Relaxed structures: SnPt2TeS2Se3

In a sheet of SnPt2TeS2Se3, every Pt atom was replaced by Ti, Ge or Zr. Each began in the structure of SnPt2TeS2Se3, and the atoms and the in-plane lattice relaxed within its symmetry.

A sheet of SnPt2TeS2Se3, relaxed in PBEsol (VASP):
9
Lattice="-3.7227 0 0 1.8614 -9.5868 0 0 0 15.9896" pbc="T T F"
Te -1.861 -5.365 6.388
Se 0 -2.18 6.588
S 0 -8.43 6.719
Pt 0 -6.394 7.93
Pt -1.861 -3.207 7.895
Sn -1.861 -9.559 8.13
S 0 -4.277 9.01
Se -1.861 -7.213 9.43
Se -1.861 -1.308 9.554

A sheet of SnPt2TeS2Se3, relaxed in r2SCAN (VASP):
9
Lattice="-3.7368 0 0 1.8684 -9.6233 0 0 0 15.9896" pbc="T T F"
Te -1.868 -5.388 6.379
Se 0 -2.174 6.577
S 0 -8.477 6.717
Pt 0 -6.418 7.927
Pt -1.868 -3.219 7.891
Sn -1.868 -9.595 8.131
S 0 -4.295 9.025
Se -1.868 -7.259 9.442
Se -1.868 -1.292 9.554

A sheet of SnPt2TeS2Se3, relaxed in PBE (CP2K):
9
Lattice="-3.7846 0 0 1.8923 -9.7472 0 0 0 15.9896" pbc="T T F"
Te -1.892 -5.459 6.354
Se 0 -2.217 6.578
S 0 -8.56 6.719
Pt 0 -6.5 7.932
Pt -1.892 -3.262 7.89
Sn -1.892 -9.722 8.141
S 0 -4.349 9.011
Se -1.892 -7.323 9.445
Se -1.892 -1.343 9.574

A sheet of SnTi2TeS2Se3, relaxed in PBEsol (VASP):
9
Lattice="-3.5483 0 0 1.7741 -9.4552 0 0 0 16.1399" pbc="T T F"
Te -1.774 -5.266 6.274
Se 0 -2.27 6.525
S 0 -8.154 6.659
Sn 0 -0.008 7.958
Ti 0 -6.242 8.215
Ti -1.774 -3.237 8.173
S 0 -4.209 9.445
Se -1.774 -1.192 9.622
Se -1.774 -7.244 9.652

A sheet of SnTi2TeS2Se3, relaxed in r2SCAN (VASP):
9
Lattice="-3.6006 0 0 1.8003 -9.6148 0 0 0 16.1399" pbc="T T F"
Te -1.8 -5.379 6.244
Se 0 -2.201 6.528
S 0 -8.412 6.746
Ti -1.8 -3.264 8.077
Sn 0 -0.012 8.079
Ti 0 -6.366 8.18
S 0 -4.271 9.352
Se -1.8 -7.333 9.656
Se -1.8 -1.221 9.66

A sheet of SnTi2TeS2Se3, relaxed in PBE (CP2K):
9
Lattice="-3.6252 0 0 1.8126 -9.6263 0 0 0 16.1399" pbc="T T F"
Te -1.813 -5.374 6.253
Se 0 -2.296 6.5
S 0 -8.306 6.67
Sn 0 -0.019 7.979
Ti 0 -6.366 8.225
Ti -1.813 -3.289 8.151
S 0 -4.276 9.414
Se -1.813 -1.233 9.65
Se -1.813 -7.345 9.68

A sheet of SnGe2TeS2Se3, relaxed in PBEsol (VASP):
9
Lattice="-3.5831 0 0 1.7916 -9.5193 0 0 0 16.0782" pbc="T T F"
Te -1.792 -5.326 6.239
Se 0 -2.104 6.464
S 0 -8.36 6.714
Ge -1.792 -3.194 7.955
Ge 0 -6.354 8.135
Sn 0 0.001 8.112
S 0 -4.218 9.305
Se -1.792 -7.258 9.672
Se -1.792 -1.264 9.651

A sheet of SnGe2TeS2Se3, relaxed in r2SCAN (VASP):
9
Lattice="-3.6231 0 0 1.8116 -9.5948 0 0 0 16.0782" pbc="T T F"
Te -1.812 -5.368 6.248
Se 0 -2.107 6.489
S 0 -8.454 6.734
Ge -1.812 -3.218 7.954
Sn 1.812 -9.593 8.128
Ge 0 -6.404 8.112
S 0 -4.26 9.288
Se -1.812 -7.309 9.648
Se -1.812 -1.261 9.646

A sheet of SnGe2TeS2Se3, relaxed in PBE (CP2K):
9
Lattice="-3.654 0 0 1.827 -9.6928 0 0 0 16.0782" pbc="T T F"
Te -1.827 -5.42 6.204
Se 0 -2.137 6.442
S 0 -8.506 6.712
Ge -1.827 -3.255 7.939
Sn 0 -0.005 8.12
Ge 0 -6.472 8.153
S 0 -4.293 9.307
Se -1.827 -7.386 9.699
Se -1.827 -1.296 9.669

A sheet of SnZr2TeS2Se3, relaxed in PBEsol (VASP):
9
Lattice="-3.6935 0 0 1.8468 -9.8678 0 0 0 16.2347" pbc="T T F"
Te -1.847 -5.537 6.232
Se 0 -2.226 6.495
S 0 -8.68 6.747
Zr -1.847 -3.306 8.14
Sn 0 -0.025 8.062
Zr 0 -6.568 8.267
S 0 -4.364 9.515
Se -1.847 -1.136 9.706
Se -1.847 -7.629 9.782

A sheet of SnZr2TeS2Se3, relaxed in r2SCAN (VASP):
9
Lattice="-3.7992 0 0 1.8996 -9.929 0 0 0 16.2347" pbc="T T F"
Te -1.9 -5.635 6.259
Se 0 -2.153 6.488
S 0 -8.812 6.823
Zr -1.9 -3.33 8.013
Sn 0 -0.007 8.162
Zr 0 -6.611 8.275
S 0 -4.346 9.425
Se -1.9 -1.154 9.703
Se -1.9 -7.667 9.797

A sheet of SnZr2TeS2Se3, relaxed in PBE (CP2K):
9
Lattice="-3.77 0 0 1.885 -10.0361 0 0 0 16.2347" pbc="T T F"
Te -1.885 -5.656 6.222
Se 0 -2.258 6.464
S 0 -8.813 6.753
Zr -1.885 -3.364 8.107
Sn 0 -0.036 8.074
Zr 0 -6.688 8.294
S 0 -4.422 9.487
Se -1.885 -1.18 9.723
Se -1.885 -7.727 9.823

A sheet of SnGe2TeS2Se3, held on the lattice of SnPt2TeS2Se3, relaxed in PBEsol (VASP):
9
Lattice="-3.7227 0 0 1.8613 -9.5874 0 0 0 15.9896" pbc="T T F"
Te -1.861 -5.375 6.207
Se 0 -2.135 6.419
S 0 -8.403 6.673
Ge -1.861 -3.221 7.893
Sn -1.861 -9.583 8.03
Ge 0 -6.386 8.066
S 0 -4.265 9.233
Se -1.861 -1.264 9.55
Se -1.861 -7.304 9.574

A sheet of SnGe2TeS2Se3, held on the lattice of SnPt2TeS2Se3, relaxed in r2SCAN (VASP):
9
Lattice="-3.7369 0 0 1.8684 -9.6236 0 0 0 15.9896" pbc="T T F"
Te -1.868 -5.39 6.199
Se 0 -2.117 6.432
S 0 -8.465 6.692
Ge -1.868 -3.229 7.884
Ge 0 -6.415 8.05
Sn -1.868 -9.62 8.056
S 0 -4.286 9.213
Se -1.868 -7.329 9.563
Se -1.868 -1.268 9.556

A sheet of SnGe2TeS2Se3, held on the lattice of SnPt2TeS2Se3, relaxed in PBE (CP2K):
9
Lattice="-3.7845 0 0 1.8923 -9.7479 0 0 0 15.9896" pbc="T T F"
Te -1.892 -5.463 6.172
Se 0 -2.16 6.394
S 0 -8.541 6.669
Ge -1.892 -3.276 7.875
Sn 0 -0.001 8.045
Ge 0 -6.494 8.077
S 0 -4.337 9.236
Se -1.892 -7.421 9.602
Se -1.892 -1.299 9.574
